InAlTe3 (Cm)

InAlTe3 was built from InAlS3 (Cm; itself made from In2Se3 by substitution) by replacing S by Te.

Method
The geometry is from PBE+D3(BJ) (VASP, 520 eV cutoff) under symmetry constraints. Single-point runs followed with rSCAN (GPAW).

Computing times, on virtual CPUs of a shared server
Method | k-points | One run
PBE+D3(BJ) (VASP) | 10×10×4 | not given
rSCAN (GPAW) | 10×10×4 | 2.9 min on 6 CPUs
One run is the wall time to compute the 5-atom cell from scratch, at fixed geometry with those k-points, plus any analysis of its bands, orbitals and charges, which differs between methods.

The density of states is a broadened average over interpolated bands, and can be 20% or more from the value at the Fermi level itself.

Structure
The crystal is monoclinic (Cm). Its primitive cell in POSCAR format:
InAlTe3
1.0
3.5797 -2.0545 0.0099
3.5797 2.0545 0.0099
-0.0009 0 9.8625
Al Te In
1 3 1
Direct
0.337 0.337 0.1985
0.0452 0.0452 0.0176
0.6691 0.6691 0.3355
0.3111 0.3111 0.6446
0.6377 0.6377 0.8038

Properties
Formation energy (eV/atom): PBE+D3(BJ) gives −0.266
Volume per atom (Å³): PBE+D3(BJ) gives 29.01
Density of states at E_F (states/eV per atom): PBE+D3(BJ) gives 0.28, rSCAN gives 0.22
Highest phonon at Γ (cm⁻¹): PBE+D3(BJ) gives 296

It has no band gap in PBE+D3(BJ), and the states at the Fermi level are mainly Te p.

Stability
At 0 K, PBE+D3(BJ) finds it unstable against strain.